Relaxed structures: InAl4N2P3

Biaxial strain was applied to InAl4N2P3 in the (10-10) plane. Positive strain is tensile. Indices refer to the conventional cell of the ordered crystal (R3m). The atoms and the rest of the lattice relaxed, so that the only stress is the imposed one.

InAl4N2P3 (R3m), relaxed in BLYP (VASP):
{"group": "R3m", "cell": {"a": 3.723, "c": 45.532}, "sites": [["Al", "3a", 0, 0, 0.0029], ["Al", "3a", 0, 0, 0.2016], ["Al", "3a", 0, 0, 0.4089], ["Al", "3a", 0, 0, 0.7962], ["In", "3a", 0, 0, 0.5929], ["N", "3a", 0, 0, 0.2433], ["N", "3a", 0, 0, 0.4508], ["P", "3a", 0, 0, 0.0552], ["P", "3a", 0, 0, 0.65], ["P", "3a", 0, 0, 0.8482]]}

InAl4N2P3 (R3m), relaxed in vdW-DF3-opt2 (Quantum ESPRESSO):
{"group": "R3m", "cell": {"a": 3.657, "c": 45.037}, "sites": [["Al", "3a", 0, 0, 0.0027], ["Al", "3a", 0, 0, 0.202], ["Al", "3a", 0, 0, 0.4091], ["Al", "3a", 0, 0, 0.7959], ["In", "3a", 0, 0, 0.5928], ["N", "3a", 0, 0, 0.2438], ["N", "3a", 0, 0, 0.4513], ["P", "3a", 0, 0, 0.055], ["P", "3a", 0, 0, 0.6492], ["P", "3a", 0, 0, 0.8481]]}

InAl4N2P3 (R3m), relaxed in HISS+SOC (our DFT code):
{"group": "R3m", "cell": {"a": 3.624, "c": 44.673}, "sites": [["Al", "3a", 0, 0, 0.0026], ["Al", "3a", 0, 0, 0.2023], ["Al", "3a", 0, 0, 0.4093], ["Al", "3a", 0, 0, 0.7961], ["In", "3a", 0, 0, 0.5926], ["N", "3a", 0, 0, 0.244], ["N", "3a", 0, 0, 0.4512], ["P", "3a", 0, 0, 0.055], ["P", "3a", 0, 0, 0.6489], ["P", "3a", 0, 0, 0.8482]]}

InAl4N2P3 (R3m), +1% biaxial strain in the (10-10) plane, relaxed in r2SCAN (our DFT code):
{"group": "Cm", "cell": {"a": 6.274, "b": 3.686, "c": 15.234, "beta": 97.55}, "sites": [["Al", "2a", 0.0044, 0, 0.0083], ["Al", "2a", 0.2024, 0, 0.6063], ["Al", "2a", 0.2924, 0.5, 0.3884], ["Al", "2a", 0.4102, 0, 0.2278], ["In", "2a", 0.0938, 0.5, 0.7782], ["N", "2a", 0.2434, 0, 0.7309], ["N", "2a", 0.4527, 0, 0.3532], ["P", "2a", 0.0545, 0, 0.1651], ["P", "2a", 0.1493, 0.5, 0.9474], ["P", "2a", 0.3469, 0.5, 0.5443]]}

InAl4N2P3 (R3m), +1% biaxial strain in the (10-10) plane, relaxed in PBEsol (our DFT code):
{"group": "Cm", "cell": {"a": 6.249, "b": 3.676, "c": 15.24, "beta": 97.44}, "sites": [["Al", "2a", 0.0044, 0, 0.0083], ["Al", "2a", 0.2034, 0, 0.6069], ["Al", "2a", 0.2927, 0.5, 0.3877], ["Al", "2a", 0.4099, 0, 0.2282], ["In", "2a", 0.0941, 0.5, 0.7782], ["N", "2a", 0.2438, 0, 0.7316], ["N", "2a", 0.4522, 0, 0.3539], ["P", "2a", 0.0538, 0, 0.1648], ["P", "2a", 0.1489, 0.5, 0.9467], ["P", "2a", 0.3469, 0.5, 0.5438]]}

InAl4N2P3 (R3m), +1% biaxial strain in the (10-10) plane, relaxed in r2SCAN+rVV10 (our DFT code):
{"group": "Cm", "cell": {"a": 6.259, "b": 3.678, "c": 15.212, "beta": 97.51}, "sites": [["Al", "2a", 0.0043, 0, 0.0082], ["Al", "2a", 0.2026, 0, 0.6065], ["Al", "2a", 0.2926, 0.5, 0.3884], ["Al", "2a", 0.4101, 0, 0.2278], ["In", "2a", 0.0939, 0.5, 0.7782], ["N", "2a", 0.2435, 0, 0.731], ["N", "2a", 0.4525, 0, 0.3534], ["P", "2a", 0.0543, 0, 0.165], ["P", "2a", 0.1492, 0.5, 0.9472], ["P", "2a", 0.347, 0.5, 0.5443]]}

InAl4N2P3 (R3m), +1% biaxial strain in the (10-10) plane, relaxed in HSE06 (our DFT code):
{"group": "Cm", "cell": {"a": 6.263, "b": 3.679, "c": 15.226, "beta": 97.55}, "sites": [["Al", "2a", 0.0044, 0, 0.0083], ["Al", "2a", 0.2024, 0, 0.6066], ["Al", "2a", 0.2928, 0.5, 0.3883], ["Al", "2a", 0.4102, 0, 0.2281], ["In", "2a", 0.0937, 0.5, 0.7779], ["N", "2a", 0.2436, 0, 0.7312], ["N", "2a", 0.4527, 0, 0.3534], ["P", "2a", 0.0544, 0, 0.1651], ["P", "2a", 0.1491, 0.5, 0.947], ["P", "2a", 0.3469, 0.5, 0.5443]]}

InAl4N2P3 (R3m), +1% biaxial strain in the (10-10) plane, relaxed in HISS+SOC (our DFT code):
{"group": "Cm", "cell": {"a": 6.231, "b": 3.66, "c": 15.171, "beta": 97.55}, "sites": [["Al", "2a", 0.0044, 0, 0.008], ["Al", "2a", 0.2025, 0, 0.6071], ["Al", "2a", 0.2927, 0.5, 0.3886], ["Al", "2a", 0.4101, 0, 0.228], ["In", "2a", 0.0937, 0.5, 0.778], ["N", "2a", 0.2437, 0, 0.7315], ["N", "2a", 0.4527, 0, 0.3531], ["P", "2a", 0.0543, 0, 0.1648], ["P", "2a", 0.149, 0.5, 0.9465], ["P", "2a", 0.3469, 0.5, 0.5445]]}

InAl4N2P3 (R3m), +2% biaxial strain in the (10-10) plane, relaxed in r2SCAN (our DFT code):
{"group": "Cm", "cell": {"a": 6.229, "b": 3.723, "c": 15.368, "beta": 97.08}, "sites": [["Al", "2a", 0.0058, 0, 0.0086], ["Al", "2a", 0.2028, 0, 0.6066], ["Al", "2a", 0.2896, 0.5, 0.3886], ["Al", "2a", 0.4113, 0, 0.228], ["In", "2a", 0.0948, 0.5, 0.7783], ["N", "2a", 0.243, 0, 0.7305], ["N", "2a", 0.4538, 0, 0.3528], ["P", "2a", 0.054, 0, 0.165], ["P", "2a", 0.1492, 0.5, 0.9474], ["P", "2a", 0.3456, 0.5, 0.5442]]}

InAl4N2P3 (R3m), +2% biaxial strain in the (10-10) plane, relaxed in PBEsol (our DFT code):
{"group": "Cm", "cell": {"a": 6.204, "b": 3.713, "c": 15.373, "beta": 96.93}, "sites": [["Al", "2a", 0.0056, 0, 0.0085], ["Al", "2a", 0.2038, 0, 0.6071], ["Al", "2a", 0.2909, 0.5, 0.388], ["Al", "2a", 0.4108, 0, 0.2284], ["In", "2a", 0.095, 0.5, 0.7784], ["N", "2a", 0.2434, 0, 0.7311], ["N", "2a", 0.453, 0, 0.3534], ["P", "2a", 0.053, 0, 0.1648], ["P", "2a", 0.1486, 0.5, 0.9466], ["P", "2a", 0.3458, 0.5, 0.5437]]}

InAl4N2P3 (R3m), +2% biaxial strain in the (10-10) plane, relaxed in r2SCAN+rVV10 (our DFT code):
{"group": "Cm", "cell": {"a": 6.212, "b": 3.715, "c": 15.345, "beta": 97.03}, "sites": [["Al", "2a", 0.0058, 0, 0.0085], ["Al", "2a", 0.2031, 0, 0.6068], ["Al", "2a", 0.2899, 0.5, 0.3885], ["Al", "2a", 0.4111, 0, 0.2281], ["In", "2a", 0.0949, 0.5, 0.7784], ["N", "2a", 0.2431, 0, 0.7306], ["N", "2a", 0.4535, 0, 0.3529], ["P", "2a", 0.0537, 0, 0.1649], ["P", "2a", 0.1491, 0.5, 0.9471], ["P", "2a", 0.3457, 0.5, 0.5441]]}

InAl4N2P3 (R3m), +2% biaxial strain in the (10-10) plane, relaxed in HSE06 (our DFT code):
{"group": "Cm", "cell": {"a": 6.222, "b": 3.715, "c": 15.362, "beta": 97.11}, "sites": [["Al", "2a", 0.0057, 0, 0.0086], ["Al", "2a", 0.2025, 0, 0.6066], ["Al", "2a", 0.2901, 0.5, 0.3886], ["Al", "2a", 0.4111, 0, 0.2281], ["In", "2a", 0.0945, 0.5, 0.7781], ["N", "2a", 0.2431, 0, 0.7307], ["N", "2a", 0.4538, 0, 0.3529], ["P", "2a", 0.0542, 0, 0.1651], ["P", "2a", 0.149, 0.5, 0.947], ["P", "2a", 0.3458, 0.5, 0.5443]]}

InAl4N2P3 (R3m), +2% biaxial strain in the (10-10) plane, relaxed in HISS+SOC (our DFT code):
{"group": "Cm", "cell": {"a": 6.192, "b": 3.696, "c": 15.306, "beta": 97.13}, "sites": [["Al", "2a", 0.0057, 0, 0.0082], ["Al", "2a", 0.2025, 0, 0.6071], ["Al", "2a", 0.2901, 0.5, 0.389], ["Al", "2a", 0.4111, 0, 0.228], ["In", "2a", 0.0945, 0.5, 0.7783], ["N", "2a", 0.2433, 0, 0.7311], ["N", "2a", 0.454, 0, 0.3526], ["P", "2a", 0.0541, 0, 0.1648], ["P", "2a", 0.149, 0.5, 0.9464], ["P", "2a", 0.3457, 0.5, 0.5446]]}

InAl4N2P3 (R3m), +3% biaxial strain in the (10-10) plane, relaxed in r2SCAN (our DFT code):
{"group": "Cm", "cell": {"a": 6.189, "b": 3.759, "c": 15.504, "beta": 96.66}, "sites": [["Al", "2a", 0.0875, 0.5, 0.7718], ["Al", "2a", 0.2124, 0, 0.6111], ["Al", "2a", 0.2971, 0.5, 0.3932], ["Al", "2a", 0.4929, 0.5, 0.9912], ["In", "2a", 0.4045, 0, 0.2216], ["N", "2a", 0.0449, 0.5, 0.6477], ["N", "2a", 0.2574, 0.5, 0.27], ["P", "2a", 0.1559, 0, 0.4558], ["P", "2a", 0.351, 0, 0.0525], ["P", "2a", 0.4463, 0.5, 0.8349]]}

InAl4N2P3 (R3m), +3% biaxial strain in the (10-10) plane, relaxed in PBEsol (our DFT code):
{"group": "Cm", "cell": {"a": 6.159, "b": 3.749, "c": 15.507, "beta": 96.44}, "sites": [["Al", "2a", 0.0068, 0, 0.0087], ["Al", "2a", 0.2042, 0, 0.6073], ["Al", "2a", 0.2891, 0.5, 0.3883], ["Al", "2a", 0.4118, 0, 0.2286], ["In", "2a", 0.0959, 0.5, 0.7783], ["N", "2a", 0.243, 0, 0.7307], ["N", "2a", 0.4538, 0, 0.3529], ["P", "2a", 0.0524, 0, 0.1647], ["P", "2a", 0.1483, 0.5, 0.9466], ["P", "2a", 0.3447, 0.5, 0.5437]]}

InAl4N2P3 (R3m), +3% biaxial strain in the (10-10) plane, relaxed in BLYP (VASP):
{"group": "Cm", "cell": {"a": 6.329, "b": 3.835, "c": 15.749, "beta": 97.04}, "sites": [["Al", "2a", 0.0075, 0, 0.0093], ["Al", "2a", 0.2009, 0, 0.6053], ["Al", "2a", 0.285, 0.5, 0.3894], ["Al", "2a", 0.414, 0, 0.2276], ["In", "2a", 0.0946, 0.5, 0.7786], ["N", "2a", 0.2418, 0, 0.7283], ["N", "2a", 0.4578, 0, 0.3511], ["P", "2a", 0.0555, 0, 0.1658], ["P", "2a", 0.15, 0.5, 0.95], ["P", "2a", 0.343, 0.5, 0.5445]]}

InAl4N2P3 (R3m), +3% biaxial strain in the (10-10) plane, relaxed in vdW-DF3-opt2 (Quantum ESPRESSO):
{"group": "Cm", "cell": {"a": 6.197, "b": 3.767, "c": 15.563, "beta": 96.56}, "sites": [["Al", "2a", 0.088, 0.5, 0.7719], ["Al", "2a", 0.2112, 0, 0.6114], ["Al", "2a", 0.2964, 0.5, 0.3933], ["Al", "2a", 0.4931, 0.5, 0.991], ["In", "2a", 0.4042, 0, 0.2214], ["N", "2a", 0.0459, 0.5, 0.6475], ["N", "2a", 0.2572, 0.5, 0.2699], ["P", "2a", 0.1555, 0, 0.4561], ["P", "2a", 0.3513, 0, 0.0524], ["P", "2a", 0.4471, 0.5, 0.8351]]}

InAl4N2P3 (R3m), +3% biaxial strain in the (10-10) plane, relaxed in r2SCAN+rVV10 (our DFT code):
{"group": "Cm", "cell": {"a": 6.172, "b": 3.751, "c": 15.48, "beta": 96.57}, "sites": [["Al", "2a", 0.0877, 0.5, 0.7717], ["Al", "2a", 0.2121, 0, 0.6112], ["Al", "2a", 0.2968, 0.5, 0.393], ["Al", "2a", 0.493, 0.5, 0.9913], ["In", "2a", 0.4043, 0, 0.2216], ["N", "2a", 0.0454, 0.5, 0.6475], ["N", "2a", 0.2574, 0.5, 0.2698], ["P", "2a", 0.1556, 0, 0.4559], ["P", "2a", 0.3511, 0, 0.0528], ["P", "2a", 0.4466, 0.5, 0.8351]]}

InAl4N2P3 (R3m), +3% biaxial strain in the (10-10) plane, relaxed in HSE06 (our DFT code):
{"group": "Cm", "cell": {"a": 6.184, "b": 3.752, "c": 15.498, "beta": 96.71}, "sites": [["Al", "2a", 0.0071, 0, 0.0088], ["Al", "2a", 0.2026, 0, 0.6068], ["Al", "2a", 0.2881, 0.5, 0.3889], ["Al", "2a", 0.4122, 0, 0.2282], ["In", "2a", 0.0951, 0.5, 0.7782], ["N", "2a", 0.2426, 0, 0.7303], ["N", "2a", 0.455, 0, 0.3524], ["P", "2a", 0.0539, 0, 0.1651], ["P", "2a", 0.149, 0.5, 0.947], ["P", "2a", 0.3444, 0.5, 0.5443]]}

InAl4N2P3 (R3m), +3% biaxial strain in the (10-10) plane, relaxed in HISS+SOC (our DFT code):
{"group": "Cm", "cell": {"a": 6.154, "b": 3.732, "c": 15.443, "beta": 96.74}, "sites": [["Al", "2a", 0.0072, 0, 0.0084], ["Al", "2a", 0.2025, 0, 0.6073], ["Al", "2a", 0.288, 0.5, 0.3892], ["Al", "2a", 0.4122, 0, 0.2281], ["In", "2a", 0.0952, 0.5, 0.7784], ["N", "2a", 0.2428, 0, 0.7307], ["N", "2a", 0.4552, 0, 0.3521], ["P", "2a", 0.0538, 0, 0.1648], ["P", "2a", 0.149, 0.5, 0.9464], ["P", "2a", 0.3442, 0.5, 0.5446]]}

InAl4N2P3 (R3m), +3% biaxial strain in the (10-10) plane, relaxed in LDA (CP2K):
{"group": "Cm", "cell": {"a": 6.124, "b": 3.723, "c": 15.381, "beta": 96.55}, "sites": [["Al", "2a", 0.0066, 0, 0.0087], ["Al", "2a", 0.204, 0, 0.6071], ["Al", "2a", 0.2892, 0.5, 0.3884], ["Al", "2a", 0.4117, 0, 0.2282], ["In", "2a", 0.0961, 0.5, 0.7787], ["N", "2a", 0.2428, 0, 0.7304], ["N", "2a", 0.4536, 0, 0.3525], ["P", "2a", 0.0528, 0, 0.1649], ["P", "2a", 0.1484, 0.5, 0.9473], ["P", "2a", 0.3448, 0.5, 0.544]]}

InAl4N2P3 (R3m), +3% biaxial strain in the (10-10) plane, other dimensions held, relaxed in r2SCAN (our DFT code):
{"group": "Cm", "cell": {"a": 6.322, "b": 3.759, "c": 15.544, "beta": 97.79}, "sites": [["Al", "2a", 0.0059, 0, 0.0084], ["Al", "2a", 0.2021, 0, 0.6066], ["Al", "2a", 0.2884, 0.5, 0.3889], ["Al", "2a", 0.4114, 0, 0.2279], ["In", "2a", 0.0956, 0.5, 0.7779], ["N", "2a", 0.2439, 0, 0.7301], ["N", "2a", 0.4555, 0, 0.3521], ["P", "2a", 0.0537, 0, 0.1654], ["P", "2a", 0.1489, 0.5, 0.9479], ["P", "2a", 0.3447, 0.5, 0.5448]]}

InAl4N2P3 (R3m), +3% biaxial strain in the (10-10) plane, other dimensions held, relaxed in PBEsol (our DFT code):
{"group": "Cm", "cell": {"a": 6.304, "b": 3.749, "c": 15.554, "beta": 97.76}, "sites": [["Al", "2a", 0.0058, 0, 0.0083], ["Al", "2a", 0.2029, 0, 0.6069], ["Al", "2a", 0.29, 0.5, 0.3884], ["Al", "2a", 0.4105, 0, 0.2282], ["In", "2a", 0.096, 0.5, 0.7779], ["N", "2a", 0.2444, 0, 0.7307], ["N", "2a", 0.4544, 0, 0.3527], ["P", "2a", 0.0524, 0, 0.1651], ["P", "2a", 0.1485, 0.5, 0.9472], ["P", "2a", 0.3449, 0.5, 0.5444]]}

InAl4N2P3 (R3m), +3% biaxial strain in the (10-10) plane, other dimensions held, relaxed in r2SCAN+rVV10 (our DFT code):
{"group": "Cm", "cell": {"a": 6.308, "b": 3.751, "c": 15.523, "beta": 97.78}, "sites": [["Al", "2a", 0.0057, 0, 0.0083], ["Al", "2a", 0.2024, 0, 0.6067], ["Al", "2a", 0.289, 0.5, 0.3889], ["Al", "2a", 0.411, 0, 0.2279], ["In", "2a", 0.0959, 0.5, 0.778], ["N", "2a", 0.2441, 0, 0.7303], ["N", "2a", 0.4551, 0, 0.3523], ["P", "2a", 0.0532, 0, 0.1652], ["P", "2a", 0.1487, 0.5, 0.9476], ["P", "2a", 0.3449, 0.5, 0.5447]]}

InAl4N2P3 (R3m), +3% biaxial strain in the (10-10) plane, other dimensions held, relaxed in HSE06 (our DFT code):
{"group": "Cm", "cell": {"a": 6.309, "b": 3.752, "c": 15.537, "beta": 97.78}, "sites": [["Al", "2a", 0.0058, 0, 0.0085], ["Al", "2a", 0.2019, 0, 0.6066], ["Al", "2a", 0.2889, 0.5, 0.3889], ["Al", "2a", 0.4111, 0, 0.2279], ["In", "2a", 0.0954, 0.5, 0.7779], ["N", "2a", 0.244, 0, 0.7303], ["N", "2a", 0.4553, 0, 0.3522], ["P", "2a", 0.0539, 0, 0.1654], ["P", "2a", 0.1489, 0.5, 0.9474], ["P", "2a", 0.345, 0.5, 0.5448]]}

InAl4N2P3 (R3m), +3% biaxial strain in the (10-10) plane, other dimensions held, relaxed in HISS+SOC (our DFT code):
{"group": "Cm", "cell": {"a": 6.276, "b": 3.732, "c": 15.479, "beta": 97.77}, "sites": [["Al", "2a", 0.0058, 0, 0.0082], ["Al", "2a", 0.2022, 0, 0.6072], ["Al", "2a", 0.2887, 0.5, 0.3891], ["Al", "2a", 0.411, 0, 0.2277], ["In", "2a", 0.0953, 0.5, 0.7781], ["N", "2a", 0.2441, 0, 0.7308], ["N", "2a", 0.4553, 0, 0.3519], ["P", "2a", 0.054, 0, 0.1651], ["P", "2a", 0.1488, 0.5, 0.9469], ["P", "2a", 0.3449, 0.5, 0.545]]}
